Relaxed structures: HfSnS4

A uniaxial stress strained HfSnS4 along [1-100]. Positive strain is tensile. The atoms and the rest of the lattice relaxed, so that the only stress is the imposed one.

HfSnS4 (P3m1), relaxed in HSE06+D3 (VASP):
{"group": "P3m1", "cell": {"a": 3.632, "c": 12.165}, "sites": [["Hf", "1c", "2/3", "1/3", 0.1259], ["S", "1a", 0, 0, 0.0087], ["S", "1a", 0, 0, 0.5045], ["S", "1b", "1/3", "2/3", 0.2431], ["S", "1c", "2/3", "1/3", 0.7437], ["Sn", "1b", "1/3", "2/3", 0.6241]]}

HfSnS4 (P3m1), relaxed in rVV10 (our DFT code):
{"group": "P3m1", "cell": {"a": 3.702, "c": 11.821}, "sites": [["Hf", "1c", "2/3", "1/3", 0.1261], ["S", "1a", 0, 0, 0.0044], ["S", "1a", 0, 0, 0.4968], ["S", "1b", "1/3", "2/3", 0.2478], ["S", "1c", "2/3", "1/3", 0.7509], ["Sn", "1b", "1/3", "2/3", 0.624]]}

HfSnS4 (P3m1), relaxed in r2SCAN+D3(BJ) (our DFT code):
{"group": "P3m1", "cell": {"a": 3.644, "c": 11.912}, "sites": [["Hf", "1c", "2/3", "1/3", 0.1264], ["S", "1a", 0, 0, 0.0063], ["S", "1a", 0, 0, 0.5006], ["S", "1b", "1/3", "2/3", 0.2463], ["S", "1c", "2/3", "1/3", 0.7468], ["Sn", "1b", "1/3", "2/3", 0.6237]]}

HfSnS4 (P3m1), relaxed in rev-vdW-DF2 (CP2K):
{"group": "P3m1", "cell": {"a": 3.666, "c": 11.667}, "sites": [["Hf", "1c", "2/3", "1/3", 0.1256], ["S", "1a", 0, 0, 0.0039], ["S", "1a", 0, 0, 0.4946], ["S", "1b", "1/3", "2/3", 0.2474], ["S", "1c", "2/3", "1/3", 0.754], ["Sn", "1b", "1/3", "2/3", 0.6244]]}

HfSnS4 (P3m1), +1.5% uniaxial strain along [1-100], relaxed in HSE06+D3 (VASP):
{"group": "Cm", "cell": {"a": 6.386, "b": 3.621, "c": 12.131, "beta": 90.08}, "sites": [["Hf", "2a", 0.3351, 0, 0.1259], ["S", "2a", 0.0026, 0, 0.0091], ["S", "2a", 0.1676, 0.5, 0.2426], ["S", "2a", 0.3319, 0, 0.7434], ["S", "2a", 0.4979, 0.5, 0.5048], ["Sn", "2a", 0.1649, 0.5, 0.6242]]}

HfSnS4 (P3m1), +1.5% uniaxial strain along [1-100], relaxed in rVV10 (our DFT code):
{"group": "Cm", "cell": {"a": 6.508, "b": 3.691, "c": 11.773, "beta": 90.06}, "sites": [["Hf", "2a", 0.3364, 0, 0.1261], ["S", "2a", 0.0039, 0, 0.0047], ["S", "2a", 0.1688, 0.5, 0.2474], ["S", "2a", 0.3307, 0, 0.7509], ["S", "2a", 0.4966, 0.5, 0.497], ["Sn", "2a", 0.1636, 0.5, 0.624]]}

HfSnS4 (P3m1), +1.5% uniaxial strain along [1-100], relaxed in r2SCAN+D3(BJ) (our DFT code):
{"group": "Cm", "cell": {"a": 6.407, "b": 3.634, "c": 11.869, "beta": 90.08}, "sites": [["Hf", "2a", 0.3352, 0, 0.1263], ["S", "2a", 0.0028, 0, 0.0067], ["S", "2a", 0.1677, 0.5, 0.2458], ["S", "2a", 0.3318, 0, 0.7466], ["S", "2a", 0.4976, 0.5, 0.5008], ["Sn", "2a", 0.1647, 0.5, 0.6238]]}

HfSnS4 (P3m1), +3% uniaxial strain along [1-100], relaxed in HSE06+D3 (VASP):
{"group": "Cm", "cell": {"a": 6.48, "b": 3.612, "c": 12.086, "beta": 90.13}, "sites": [["Hf", "2a", 0.3382, 0, 0.1259], ["S", "2a", 0.0065, 0, 0.0096], ["S", "2a", 0.1699, 0.5, 0.2421], ["S", "2a", 0.3287, 0, 0.7432], ["S", "2a", 0.4949, 0.5, 0.5051], ["Sn", "2a", 0.1618, 0.5, 0.6242]]}

HfSnS4 (P3m1), +3% uniaxial strain along [1-100], relaxed in rVV10 (our DFT code):
{"group": "Cm", "cell": {"a": 6.604, "b": 3.681, "c": 11.72, "beta": 90.16}, "sites": [["Hf", "2a", 0.3383, 0, 0.126], ["S", "2a", 0.0065, 0, 0.005], ["S", "2a", 0.1703, 0.5, 0.2469], ["S", "2a", 0.3289, 0, 0.7509], ["S", "2a", 0.4944, 0.5, 0.4971], ["Sn", "2a", 0.1616, 0.5, 0.6241]]}

HfSnS4 (P3m1), +3% uniaxial strain along [1-100], relaxed in r2SCAN+D3(BJ) (our DFT code):
{"group": "Cm", "cell": {"a": 6.502, "b": 3.625, "c": 11.823, "beta": 90.14}, "sites": [["Hf", "2a", 0.3375, 0, 0.1262], ["S", "2a", 0.0059, 0, 0.007], ["S", "2a", 0.1693, 0.5, 0.2454], ["S", "2a", 0.3296, 0, 0.7465], ["S", "2a", 0.4952, 0.5, 0.501], ["Sn", "2a", 0.1624, 0.5, 0.6238]]}

HfSnS4 (P3m1), +4.5% uniaxial strain along [1-100], relaxed in HSE06+D3 (VASP):
{"group": "Cm", "cell": {"a": 6.574, "b": 3.604, "c": 12.042, "beta": 90.19}, "sites": [["Hf", "2a", 0.3392, 0, 0.1258], ["S", "2a", 0.008, 0, 0.01], ["S", "2a", 0.1704, 0.5, 0.2416], ["S", "2a", 0.3274, 0, 0.743], ["S", "2a", 0.4942, 0.5, 0.5053], ["Sn", "2a", 0.1608, 0.5, 0.6242]]}

HfSnS4 (P3m1), +4.5% uniaxial strain along [1-100], relaxed in rVV10 (our DFT code):
{"group": "Cm", "cell": {"a": 6.7, "b": 3.673, "c": 11.665, "beta": 90.25}, "sites": [["Hf", "2a", 0.3396, 0, 0.1258], ["S", "2a", 0.0082, 0, 0.0052], ["S", "2a", 0.1712, 0.5, 0.2464], ["S", "2a", 0.3275, 0, 0.751], ["S", "2a", 0.4932, 0.5, 0.4973], ["Sn", "2a", 0.1603, 0.5, 0.6243]]}

HfSnS4 (P3m1), +4.5% uniaxial strain along [1-100], relaxed in r2SCAN+D3(BJ) (our DFT code):
{"group": "Cm", "cell": {"a": 6.597, "b": 3.616, "c": 11.774, "beta": 90.22}, "sites": [["Hf", "2a", 0.3388, 0, 0.1261], ["S", "2a", 0.0077, 0, 0.0074], ["S", "2a", 0.1702, 0.5, 0.2449], ["S", "2a", 0.3282, 0, 0.7464], ["S", "2a", 0.494, 0.5, 0.5013], ["Sn", "2a", 0.1611, 0.5, 0.6239]]}

HfSnS4 (P3m1), +4.5% uniaxial strain along [1-100], relaxed in rev-vdW-DF2 (CP2K):
{"group": "Cm", "cell": {"a": 6.635, "b": 3.64, "c": 11.508, "beta": 90.21}, "sites": [["Hf", "2a", 0.339, 0, 0.1256], ["S", "2a", 0.0078, 0, 0.0049], ["S", "2a", 0.1709, 0.5, 0.2464], ["S", "2a", 0.3285, 0, 0.754], ["S", "2a", 0.4931, 0.5, 0.4947], ["Sn", "2a", 0.1608, 0.5, 0.6245]]}

HfSnS4 (P3m1), +4.5% uniaxial strain along [1-100], other dimensions held, relaxed in HSE06+D3 (VASP):
{"group": "Cm", "cell": {"a": 6.574, "b": 3.632, "c": 12.169, "beta": 90.0}, "sites": [["Hf", "2a", 0.338, 0, 0.8742], ["S", "2a", 0.0069, 0, 0.9885], ["S", "2a", 0.1689, 0.5, 0.7601], ["S", "2a", 0.3279, 0, 0.2585], ["S", "2a", 0.4963, 0.5, 0.493], ["Sn", "2a", 0.1621, 0.5, 0.3757]]}

HfSnS4 (P3m1), +4.5% uniaxial strain along [1-100], other dimensions held, relaxed in rVV10 (our DFT code):
{"group": "Cm", "cell": {"a": 6.7, "b": 3.702, "c": 11.82, "beta": 90.0}, "sites": [["Hf", "2a", 0.3378, 0, 0.8741], ["S", "2a", 0.0069, 0, 0.9928], ["S", "2a", 0.1691, 0.5, 0.7554], ["S", "2a", 0.3282, 0, 0.2509], ["S", "2a", 0.496, 0.5, 0.5009], ["Sn", "2a", 0.1621, 0.5, 0.3758]]}

HfSnS4 (P3m1), +4.5% uniaxial strain along [1-100], other dimensions held, relaxed in r2SCAN+D3(BJ) (our DFT code):
{"group": "Cm", "cell": {"a": 6.597, "b": 3.645, "c": 11.91, "beta": 90.0}, "sites": [["Hf", "2a", 0.3381, 0, 0.8738], ["S", "2a", 0.0073, 0, 0.9908], ["S", "2a", 0.1691, 0.5, 0.7568], ["S", "2a", 0.328, 0, 0.2553], ["S", "2a", 0.4956, 0.5, 0.4971], ["Sn", "2a", 0.1618, 0.5, 0.3762]]}
